Relaxed structures: TbLaCo4

In TbLaCo4, one Tb atom in 4 was replaced by Sr, Y or Hf. All runs used one cell of 24 atoms, in which the atoms and the lattice relaxed.

TbLaCo4 (F-43m), spin-polarized, relaxed in PBEsol:
{"group": "F-43m", "cell": {"a": 7.048}, "sites": [["Co", "16e", 0.1256, 0.1256, 0.3744], ["La", "4d", 0.25, 0.25, 0.75], ["Tb", "4a", 0, 0, 0]]}

Sr substituting for Tb in TbLaCo4 (F-43m), 1 in 4, spin-polarized, relaxed in PBEsol:
{"group": "P-43m", "cell": {"a": 7.091}, "sites": [["Co", "4e", 0.3761, 0.3761, 0.3761], ["Co", "12i", 0.1311, 0.1311, 0.3841], ["La", "4e", 0.2472, 0.2472, 0.7528], ["Sr", "1a", 0, 0, 0], ["Tb", "3c", 0, 0.5, 0.5]]}

Y substituting for Tb in TbLaCo4 (F-43m), 1 in 4, spin-polarized, relaxed in PBEsol:
{"group": "P-43m", "cell": {"a": 7.06}, "sites": [["Co", "4e", 0.3745, 0.3745, 0.3745], ["Co", "12i", 0.1259, 0.1259, 0.3749], ["La", "4e", 0.2515, 0.2515, 0.7485], ["Tb", "3c", 0, 0.5, 0.5], ["Y", "1a", 0, 0, 0]]}
